Relaxed structures: Ru2ZnGe

Films of Ru2ZnGe with (110) faces were cut to different thicknesses. Each has the bulk's composition, and bare surfaces. Indices refer to the conventional cell of the ordered crystal (P4/mmm). The in-plane lattice was held at the bulk's, and all atoms relaxed.

The (110) surface of Ru2ZnGe (P4/mmm), 4.2 Å film, relaxed in r2SCAN (VASP):
8
Lattice="6.026 0 0 0 4.2352 0 0 0 15.1097" pbc="T T F"
Ge 0 2.118 6.244
Zn 3.013 2.118 6.239
Ru 1.478 0 6.76
Ru 4.548 0 6.76
Ru 1.478 2.118 8.35
Ru 4.548 2.118 8.35
Ge 0 0 8.865
Zn 3.013 0 8.871

The (110) surface of Ru2ZnGe (P4/mmm), 4.2 Å film, relaxed in PBEsol (Quantum ESPRESSO):
8
Lattice="5.988 0 0 0 4.2149 0 0 0 15.1097" pbc="T T F"
Ge 0 2.107 6.232
Zn 2.994 2.107 6.209
Ru 1.478 0 6.782
Ru 4.51 0 6.782
Ru 1.478 2.107 8.328
Ru 4.51 2.107 8.328
Ge 0 0 8.877
Zn 2.994 0 8.901

The (110) surface of Ru2ZnGe (P4/mmm), 6.3 Å film, relaxed in r2SCAN (VASP):
12
Lattice="6.026 0 0 0 4.2352 0 0 0 17.2195" pbc="T T F"
Ge 0 2.118 6.405
Zn 3.013 2.118 6.498
Ru 1.45 0 6.584
Ru 4.576 0 6.584
Ge 0 0 8.61
Zn 3.013 0 8.61
Ru 1.406 2.118 8.61
Ru 4.62 2.118 8.61
Ru 1.45 0 10.635
Ru 4.576 0 10.635
Zn 3.013 2.118 10.722
Ge 0 2.118 10.815

The (110) surface of Ru2ZnGe (P4/mmm), 6.3 Å film, relaxed in PBEsol (Quantum ESPRESSO):
12
Lattice="5.988 0 0 0 4.2149 0 0 0 17.2195" pbc="T T F"
Ge 0 2.107 6.396
Zn 2.994 2.107 6.477
Ru 1.441 0 6.607
Ru 4.547 0 6.607
Ge 0 0 8.61
Zn 2.994 0 8.61
Ru 1.407 2.107 8.61
Ru 4.581 2.107 8.61
Ru 1.441 0 10.612
Ru 4.547 0 10.612
Zn 2.994 2.107 10.742
Ge 0 2.107 10.823

The (110) surface of Ru2ZnGe (P4/mmm), 8.4 Å film, relaxed in r2SCAN (VASP):
16
Lattice="6.026 0 0 0 4.2352 0 0 0 19.3292" pbc="T T F"
Ge 0 2.118 6.389
Zn 3.013 2.118 6.458
Ru 1.444 0 6.583
Ru 4.582 0 6.583
Ge 0 0 8.62
Zn 3.013 0 8.64
Ru 1.425 2.118 8.613
Ru 4.601 2.118 8.613
Ru 1.425 0 10.717
Ru 4.601 0 10.717
Ge 0 2.118 10.71
Zn 3.013 2.118 10.689
Ru 1.444 2.118 12.746
Ru 4.582 2.118 12.746
Ge 0 0 12.941
Zn 3.013 0 12.872

The (110) surface of Ru2ZnGe (P4/mmm), 8.4 Å film, relaxed in PBEsol (Quantum ESPRESSO):
16
Lattice="5.988 0 0 0 4.2149 0 0 0 19.3292" pbc="T T F"
Ge 0 2.107 6.381
Zn 2.994 2.107 6.439
Ru 1.44 0 6.617
Ru 4.548 0 6.617
Ge 0 0 8.639
Ru 1.424 2.107 8.606
Ru 4.564 2.107 8.606
Zn 2.994 0 8.657
Ru 1.424 0 10.723
Ru 4.564 0 10.723
Ge 0 2.107 10.691
Zn 2.994 2.107 10.673
Ru 1.44 2.107 12.713
Ru 4.548 2.107 12.713
Ge 0 0 12.948
Zn 2.994 0 12.89
